Computed properties of HfTi3Ta4Si4 (Amm2)

This crystal was derived from ZrTaSi (I4/mmm) by replacing Zr by Ti, then replacing 25% of the Ti by Hf in an ordered pattern.

VASP relaxed the cell in r2SCAN, with PBE PAW potentials (Si, Ti_sv, Hf_pv, Ta_pv), a 450 eV cutoff, Gaussian smearing of 0.1 eV. A copy was also relaxed with PBEsol (Quantum ESPRESSO) and the machine-learned potential PET-OMAD-S.

Computing times, on virtual CPUs of a shared Intel Xeon server
Method | k-points | One run
r2SCAN (VASP) | 7×7×7 | not given
PBEsol (Quantum ESPRESSO) | 7×7×7 | 4 min on 16 CPUs
PET-OMAD-S | n/a | under 1 s on 1 CPU
One run is the wall time to compute the 12-atom cell from scratch, at fixed geometry with those k-points, plus any analysis of its bands, orbitals and charges, which differs between methods.

The density of states is a broadened average over interpolated bands, and can be 20% or more from the value at the Fermi level itself.

{"space_group": "Amm2 (No. 38)", "abc_angstrom": [5.341, 5.34, 14.198], "angles": [90, 90, 90], "sites": [["Si", "2a", 0, 0, 0.6365], ["Si", "2b", 0.5, 0, 0.1404], ["Si", "2b", 0.5, 0, 0.8612], ["Si", "2a", 0, 0, 0.3614], ["Hf", "2a", 0, 0, 0.822], ["Ti", "2b", 0.5, 0, 0.3244], ["Ti", "2b", 0.5, 0, 0.6757], ["Ti", "2a", 0, 0, 0.176], ["Ta", "8f", 0.2506, 0.2499, 0.0006]]}

Method | Formation energy (eV/atom) | Volume per atom (Å³) | Bulk modulus (GPa) | Density of states within 0.4 eV of E_F (states/eV per atom)
r2SCAN | −0.587 | 16.87 | n/a | 0.53
PBEsol | −0.594 | 16.52 | n/a | 0.56
PET-OMAD-S | −0.601 | 16.58 | 156 | n/a

It has no band gap in r2SCAN, and the states at the Fermi level are mainly Ti d and Ta d.

At 0 K, PET-OMAD-S finds no imaginary vibration in a supercell of 48 atoms. Its r2SCAN energy of mixing from TiTaSi and HfTaSi in the I4/mmm structure is +9 meV/atom.